Relaxed structures: WMo2Si6

In WMo2Si6, one W atom in 4 was replaced by V, Ta or Re. All runs used one cell of 36 atoms, in which the atoms and the lattice relaxed.

V substituting for W in WMo2Si6 (C222), 1 in 4, relaxed in r2SCAN (VASP):
{"group": "F222", "cell": {"a": 9.173, "b": 13.097, "c": 15.894}, "sites": [["Mo", "16k", 0.1248, 0.1672, 0.1248], ["Mo", "16k", 0.1249, 0.1669, 0.6251], ["Si", "8g", 0, 0, 0.1676], ["Si", "8g", 0, 0, 0.3343], ["Si", "16k", 0.1218, 0.1667, 0.7909], ["Si", "16k", 0.1221, 0.1667, 0.2909], ["Si", "16k", 0.1253, 0.164, 0.4596], ["Si", "16k", 0.1281, 0.1673, 0.9596], ["Si", "16k", 0.2469, 0.0001, 0.4192], ["V", "4b", 0, 0, 0.5], ["W", "4a", 0, 0, 0], ["W", "8i", 0.25, 0.0001, 0.75]]}

V substituting for W in WMo2Si6 (C222), 1 in 4, relaxed in PBEsol (VASP):
{"group": "F222", "cell": {"a": 9.159, "b": 13.078, "c": 15.866}, "sites": [["Mo", "16k", 0.1249, 0.1672, 0.1248], ["Mo", "16k", 0.1249, 0.1669, 0.6252], ["Si", "8g", 0, 0, 0.1675], ["Si", "8g", 0, 0, 0.3343], ["Si", "16k", 0.122, 0.1667, 0.791], ["Si", "16k", 0.1223, 0.1668, 0.291], ["Si", "16k", 0.1251, 0.1641, 0.4595], ["Si", "16k", 0.1279, 0.1674, 0.9595], ["Si", "16k", 0.2469, 0.0001, 0.4191], ["V", "4b", 0, 0, 0.5], ["W", "4a", 0, 0, 0], ["W", "8i", 0.25, 0, 0.75]]}

Ta substituting for W in WMo2Si6 (C222), 1 in 4, relaxed in r2SCAN (VASP):
{"group": "F222", "cell": {"a": 9.221, "b": 13.141, "c": 15.944}, "sites": [["Mo", "16k", 0.1235, 0.1677, 0.1251], ["Mo", "16k", 0.1261, 0.1668, 0.6257], ["Si", "8g", 0, 0, 0.1676], ["Si", "8g", 0, 0, 0.3319], ["Si", "16k", 0.1214, 0.1668, 0.2905], ["Si", "16k", 0.123, 0.1669, 0.7908], ["Si", "16k", 0.1273, 0.1671, 0.9589], ["Si", "16k", 0.1294, 0.1671, 0.4591], ["Si", "16k", 0.2493, 0.0008, 0.0823], ["Ta", "4b", 0, 0, 0.5], ["W", "4a", 0, 0, 0], ["W", "8i", 0.25, 0.0008, 0.25]]}

Ta substituting for W in WMo2Si6 (C222), 1 in 4, relaxed in PBEsol (VASP):
{"group": "F222", "cell": {"a": 9.205, "b": 13.12, "c": 15.915}, "sites": [["Mo", "16k", 0.1236, 0.1676, 0.1251], ["Mo", "16k", 0.126, 0.1668, 0.6257], ["Si", "8g", 0, 0, 0.1675], ["Si", "8g", 0, 0, 0.332], ["Si", "16k", 0.1217, 0.1669, 0.2907], ["Si", "16k", 0.1231, 0.1669, 0.7909], ["Si", "16k", 0.1272, 0.1671, 0.9589], ["Si", "16k", 0.129, 0.1672, 0.459], ["Si", "16k", 0.2494, 0.0007, 0.0824], ["Ta", "4b", 0, 0, 0.5], ["W", "4a", 0, 0, 0], ["W", "8i", 0.25, 0.0007, 0.25]]}

Re substituting for W in WMo2Si6 (C222), 1 in 4, relaxed in r2SCAN (VASP):
{"group": "F222", "cell": {"a": 9.156, "b": 13.183, "c": 15.882}, "sites": [["Mo", "16k", 0.1234, 0.1671, 0.6247], ["Mo", "16k", 0.1268, 0.1661, 0.125], ["Re", "4b", 0, 0, 0.5], ["Si", "8g", 0, 0, 0.1679], ["Si", "8g", 0, 0, 0.332], ["Si", "16k", 0.1213, 0.1671, 0.7909], ["Si", "16k", 0.1233, 0.1667, 0.2913], ["Si", "16k", 0.1261, 0.1668, 0.4587], ["Si", "16k", 0.1282, 0.1669, 0.9593], ["Si", "16k", 0.2498, 0.001, 0.9177], ["W", "4a", 0, 0, 0], ["W", "8i", 0.25, 0.0015, 0.75]]}

Re substituting for W in WMo2Si6 (C222), 1 in 4, relaxed in PBEsol (VASP):
{"group": "F222", "cell": {"a": 9.143, "b": 13.165, "c": 15.856}, "sites": [["Mo", "16k", 0.1234, 0.1671, 0.6247], ["Mo", "16k", 0.1267, 0.1661, 0.125], ["Re", "4b", 0, 0, 0.5], ["Si", "8g", 0, 0, 0.1678], ["Si", "8g", 0, 0, 0.3321], ["Si", "16k", 0.1216, 0.1672, 0.7911], ["Si", "16k", 0.1234, 0.1668, 0.2913], ["Si", "16k", 0.1261, 0.1669, 0.4587], ["Si", "16k", 0.1279, 0.167, 0.9592], ["Si", "16k", 0.2498, 0.0009, 0.9175], ["W", "4a", 0, 0, 0], ["W", "8i", 0.25, 0.0014, 0.75]]}
